Relaxed structures: HfRuPdGa

Films of HfRuPdGa with (100) faces were cut to different thicknesses. Each has the bulk's composition, and bare surfaces. The in-plane lattice was held at the bulk's, and all atoms relaxed.

HfRuPdGa (I-4m2), relaxed in r2SCAN+rVV10:
{"group": "I-4m2", "cell": {"a": 4.212, "c": 6.956}, "sites": [["Ga", "2b", 0, 0, 0.5], ["Hf", "2a", 0, 0, 0], ["Pd", "2d", 0, 0.5, 0.75], ["Ru", "2c", 0, 0.5, 0.25]]}

The (100) surface of HfRuPdGa (I-4m2), 4.2 Å film, relaxed in r2SCAN:
8
Lattice="6.9779 0 0 0 4.2267 0 0 0 15.097" pbc="T T F"
Pd 5.602 0 6.271
Ga 0.177 2.113 6.433
Hf 3.106 2.113 6.448
Ru 1.582 0 6.997
Ru 5.071 2.113 8.1
Hf 6.595 0 8.65
Ga 3.666 0 8.664
Pd 2.113 2.113 8.826

The (100) surface of HfRuPdGa (I-4m2), 4.2 Å film, relaxed in PBEsol:
8
Lattice="6.9779 0 0 0 4.1942 0 0 0 15.097" pbc="T T F"
Pd 5.591 0 6.297
Ga 0.168 2.097 6.441
Hf 3.125 2.097 6.441
Ru 1.582 0 6.984
Ru 5.071 2.097 8.113
Ga 3.657 0 8.656
Hf 6.614 0 8.656
Pd 2.102 2.097 8.8

The (100) surface of HfRuPdGa (I-4m2), 4.2 Å film, relaxed in r2SCAN+rVV10:
8
Lattice="6.9555 0 0 0 4.2118 0 0 0 15.097" pbc="T T F"
Pd 5.568 0 6.283
Ga 0.174 2.106 6.435
Hf 3.112 2.106 6.441
Ru 1.58 0 6.986
Ru 5.058 2.106 8.111
Ga 3.651 0 8.662
Hf 6.59 0 8.656
Pd 2.09 2.106 8.814

The (100) surface of HfRuPdGa (I-4m2), 6.3 Å film, relaxed in r2SCAN:
12
Lattice="6.9779 0 0 0 4.2267 0 0 0 17.1941" pbc="T T F"
Ga 0.069 2.113 6.378
Pd 5.294 0 6.543
Hf 3.463 2.113 6.457
Ru 1.681 0 6.583
Hf 0 0 8.597
Ga 3.453 0 8.597
Pd 1.82 2.113 8.597
Ru 5.114 2.113 8.597
Ru 1.681 0 10.612
Pd 5.294 0 10.651
Hf 3.463 2.113 10.737
Ga 0.069 2.113 10.816

The (100) surface of HfRuPdGa (I-4m2), 6.3 Å film, relaxed in PBEsol:
12
Lattice="6.9779 0 0 0 4.1942 0 0 0 17.1941" pbc="T T F"
Ga 0.062 2.097 6.396
Hf 3.455 2.097 6.452
Ru 1.689 0 6.616
Pd 5.289 0 6.558
Ga 3.471 0 8.597
Hf 6.971 0 8.597
Pd 1.835 2.097 8.597
Ru 5.111 2.097 8.597
Ru 1.689 0 10.578
Pd 5.289 0 10.636
Hf 3.455 2.097 10.742
Ga 0.062 2.097 10.798

The (100) surface of HfRuPdGa (I-4m2), 6.3 Å film, relaxed in r2SCAN+rVV10:
12
Lattice="6.9555 0 0 0 4.2118 0 0 0 17.1941" pbc="T T F"
Ga 0.063 2.106 6.383
Pd 5.276 0 6.549
Hf 3.452 2.106 6.452
Ru 1.675 0 6.584
Hf 0.002 0 8.597
Ga 3.444 0 8.597
Pd 1.819 2.106 8.597
Ru 5.102 2.106 8.597
Ru 1.675 0 10.611
Pd 5.276 0 10.645
Hf 3.452 2.106 10.742
Ga 0.063 2.106 10.811

The (100) surface of HfRuPdGa (I-4m2), 8.4 Å film, relaxed in r2SCAN:
16
Lattice="6.9779 0 0 0 4.2267 0 0 0 19.2911" pbc="T T F"
Ga 0.064 2.113 6.38
Pd 5.335 0 6.494
Hf 3.441 2.113 6.462
Ru 1.696 0 6.616
Ga 3.488 0 8.509
Ru 5.17 2.113 8.503
Hf 6.971 0 8.586
Pd 1.747 2.113 8.645
Pd 5.236 0 10.646
Hf 3.482 2.113 10.705
Ru 1.681 0 10.788
Ga 6.977 2.113 10.783
Ru 5.185 2.113 12.675
Hf 6.93 0 12.829
Pd 1.846 2.113 12.798
Ga 3.553 0 12.911

The (100) surface of HfRuPdGa (I-4m2), 8.4 Å film, relaxed in PBEsol:
16
Lattice="6.9779 0 0 0 4.1942 0 0 0 19.2911" pbc="T T F"
Ga 0.063 2.097 6.397
Pd 5.328 0 6.52
Hf 3.437 2.097 6.47
Ru 1.699 0 6.648
Ga 3.491 0 8.528
Ru 5.17 2.097 8.512
Hf 6.971 0 8.595
Pd 1.753 2.097 8.648
Pd 5.242 0 10.643
Hf 3.482 2.097 10.696
Ru 1.681 0 10.779
Ga 0.002 2.097 10.763
Ru 5.188 2.097 12.643
Hf 6.926 0 12.821
Pd 1.839 2.097 12.771
Ga 3.552 0 12.894

The (100) surface of HfRuPdGa (I-4m2), 8.4 Å film, relaxed in r2SCAN+rVV10:
16
Lattice="6.9555 0 0 0 4.2118 0 0 0 19.2911" pbc="T T F"
Ga 0.057 2.106 6.384
Pd 5.314 0 6.508
Hf 3.434 2.106 6.461
Ru 1.688 0 6.617
Ga 3.475 0 8.515
Ru 5.158 2.106 8.514
Hf 6.952 0 8.591
Pd 1.746 2.106 8.641
Pd 5.224 0 10.65
Hf 3.474 2.106 10.7
Ru 1.68 0 10.777
Ga 6.952 2.106 10.777
Ru 5.165 2.106 12.674
Hf 6.912 0 12.83
Pd 1.836 2.106 12.783
Ga 3.534 0 12.907

The (100) surface of HfRuPdGa (I-4m2), 10.5 Å film, relaxed in r2SCAN:
20
Lattice="6.9779 0 0 0 4.2267 0 0 0 21.3882" pbc="T T F"
Ga 0.059 2.113 6.386
Hf 3.437 2.113 6.428
Pd 5.317 0 6.515
Ru 1.689 0 6.594
Ga 3.487 0 8.496
Ru 5.18 2.113 8.534
Hf 6.969 0 8.598
Pd 1.788 2.113 8.615
Ru 1.753 0 10.694
Pd 5.189 0 10.694
Hf 3.511 2.113 10.694
Ga 6.964 2.113 10.694
Hf 6.969 0 12.791
Pd 1.788 2.113 12.773
Ga 3.487 0 12.892
Ru 5.18 2.113 12.854
Ru 1.689 0 14.795
Pd 5.317 0 14.873
Ga 0.059 2.113 15.002
Hf 3.437 2.113 14.96

The (100) surface of HfRuPdGa (I-4m2), 10.5 Å film, relaxed in PBEsol:
20
Lattice="6.9779 0 0 0 4.1942 0 0 0 21.3882" pbc="T T F"
Ga 0.058 2.097 6.412
Hf 3.431 2.097 6.445
Pd 5.314 0 6.547
Ru 1.692 0 6.637
Ga 3.493 0 8.52
Ru 5.178 2.097 8.549
Hf 6.968 0 8.615
Pd 1.791 2.097 8.63
Ru 1.755 0 10.694
Pd 5.189 0 10.694
Hf 3.51 2.097 10.694
Ga 6.962 2.097 10.694
Hf 6.968 0 12.773
Pd 1.791 2.097 12.759
Ru 5.178 2.097 12.839
Ga 3.493 0 12.868
Ru 1.692 0 14.751
Pd 5.314 0 14.841
Hf 3.431 2.097 14.943
Ga 0.058 2.097 14.976

The (100) surface of HfRuPdGa (I-4m2), 10.5 Å film, relaxed in r2SCAN+rVV10:
20
Lattice="6.9555 0 0 0 4.2118 0 0 0 21.3882" pbc="T T F"
Ga 0.054 2.106 6.394
Hf 3.428 2.106 6.43
Pd 5.299 0 6.527
Ru 1.68 0 6.601
Ga 3.475 0 8.502
Ru 5.164 2.106 8.544
Hf 6.948 0 8.606
Pd 1.784 2.106 8.618
Ru 1.751 0 10.694
Pd 5.173 0 10.694
Hf 3.499 2.106 10.694
Ga 6.944 2.106 10.694
Hf 6.948 0 12.783
Pd 1.784 2.106 12.77
Ru 5.164 2.106 12.845
Ga 3.475 0 12.886
Ru 1.68 0 14.788
Pd 5.299 0 14.861
Ga 0.054 2.106 14.994
Hf 3.428 2.106 14.958
